Relaxed structures: Li2ZrTeO6

One point defect at a time was put into Li2ZrTeO6: Li vacancy (site 1 of 2); Zr vacancy; Te vacancy. The perfect cell has 40 atoms. Its lattice was held, and the atoms relaxed.

A neutral Li vacancy (site 1 of 2) in Li2ZrTeO6 (R3), 40-atom cell, spin-polarized, relaxed in r2SCAN:
{"group": "R3", "cell": {"a": 10.334, "c": 13.9}, "sites": [["Li", "3a", 0, 0, 0.2188], ["Li", "9b", 0.1667, 0.8326, 0.0557], ["Li", "9b", 0.1678, 0.8276, 0.5457], ["O", "9b", 0.007, 0.3158, 0.7622], ["O", "9b", 0.0175, 0.8553, 0.4255], ["O", "9b", 0.0244, 0.6786, 0.9249], ["O", "9b", 0.026, 0.1815, 0.9233], ["O", "9b", 0.1368, 0.6673, 0.4338], ["O", "9b", 0.1533, 0.0056, 0.582], ["O", "9b", 0.1544, 0.4757, 0.9244], ["O", "9b", 0.1666, 0.1481, 0.0984], ["Te", "3a", 0, 0, 0.5012], ["Te", "9b", 0.1676, 0.8309, 0.8393], ["Zr", "3a", 0, 0, 0], ["Zr", "9b", 0.1704, 0.345, 0.3332]]}

A neutral Li vacancy (site 1 of 2) in Li2ZrTeO6 (R3), 40-atom cell, spin-polarized, relaxed in PBE:
{"group": "R3", "cell": {"a": 10.45, "c": 14.027}, "sites": [["Li", "3a", 0, 0, 0.2194], ["Li", "9b", 0.1667, 0.8322, 0.0578], ["Li", "9b", 0.1672, 0.8279, 0.5463], ["O", "9b", 0.0063, 0.3152, 0.7614], ["O", "9b", 0.0184, 0.8553, 0.4254], ["O", "9b", 0.0247, 0.6779, 0.925], ["O", "9b", 0.0258, 0.1804, 0.9231], ["O", "9b", 0.1359, 0.668, 0.4329], ["O", "9b", 0.1536, 0.4758, 0.9243], ["O", "9b", 0.1547, 0.0075, 0.5825], ["O", "9b", 0.1658, 0.1472, 0.0976], ["Te", "3a", 0, 0, 0.5011], ["Te", "9b", 0.1677, 0.831, 0.8389], ["Zr", "3a", 0, 0, 0.9994], ["Zr", "9b", 0.1702, 0.3442, 0.3332]]}

A neutral Zr vacancy in Li2ZrTeO6 (R3), 40-atom cell, spin-polarized, relaxed in r2SCAN:
{"group": "R3", "cell": {"a": 10.334, "c": 13.9}, "sites": [["Li", "3a", 0, 0, 0.0405], ["Li", "3a", 0, 0, 0.7266], ["Li", "9b", 0.0004, 0.5003, 0.2204], ["Li", "9b", 0.0022, 0.4995, 0.726], ["O", "9b", 0.0118, 0.3181, 0.7644], ["O", "9b", 0.0189, 0.6763, 0.9285], ["O", "9b", 0.0207, 0.8556, 0.4343], ["O", "9b", 0.0236, 0.182, 0.9262], ["O", "9b", 0.1432, 0.4504, 0.9344], ["O", "9b", 0.1522, 0.0099, 0.5937], ["O", "9b", 0.1576, 0.6727, 0.4402], ["O", "9b", 0.1701, 0.6805, 0.7685], ["Te", "3a", 0, 0, 0.5081], ["Te", "9b", 0.1602, 0.8267, 0.8395], ["Zr", "9b", 0.1652, 0.3336, 0.3384]]}

A neutral Te vacancy in Li2ZrTeO6 (R3), 40-atom cell, spin-polarized, relaxed in r2SCAN:
{"group": "R3", "cell": {"a": 10.334, "c": 13.9}, "sites": [["Li", "3a", 0, 0, 0.2081], ["Li", "3a", 0, 0, 0.7028], ["Li", "9b", 0.0044, 0.4977, 0.7199], ["Li", "9b", 0.0076, 0.5024, 0.205], ["O", "9b", 0.0057, 0.8158, 0.7616], ["O", "9b", 0.0168, 0.8224, 0.4338], ["O", "9b", 0.0169, 0.3481, 0.4338], ["O", "9b", 0.0215, 0.6776, 0.9155], ["O", "9b", 0.0254, 0.1664, 0.6179], ["O", "9b", 0.0268, 0.1835, 0.9228], ["O", "9b", 0.1597, 0.4788, 0.9251], ["O", "9b", 0.1677, 0.1445, 0.0951], ["Te", "9b", 0.1655, 0.3352, 0.8357], ["Zr", "3a", 0, 0, 0.9955], ["Zr", "9b", 0.1646, 0.8273, 0.3277]]}

A neutral Te vacancy in Li2ZrTeO6 (R3), 40-atom cell, spin-polarized, relaxed in PBE:
{"group": "R3", "cell": {"a": 10.45, "c": 14.027}, "sites": [["Li", "3a", 0, 0, 0.2052], ["Li", "3a", 0, 0, 0.6905], ["Li", "9b", 0.0111, 0.5044, 0.7275], ["Li", "9b", 0.0232, 0.5041, 0.2094], ["O", "9b", 0.012, 0.1688, 0.6255], ["O", "9b", 0.0128, 0.3336, 0.4429], ["O", "9b", 0.0139, 0.6688, 0.9042], ["O", "9b", 0.0161, 0.8084, 0.435], ["O", "9b", 0.0229, 0.8328, 0.7499], ["O", "9b", 0.0321, 0.1854, 0.9232], ["O", "9b", 0.1667, 0.1375, 0.0917], ["O", "9b", 0.1685, 0.4807, 0.9275], ["Te", "9b", 0.1626, 0.3361, 0.8332], ["Zr", "3a", 0, 0, 0.9921], ["Zr", "9b", 0.0056, 0.5042, 0.997]]}
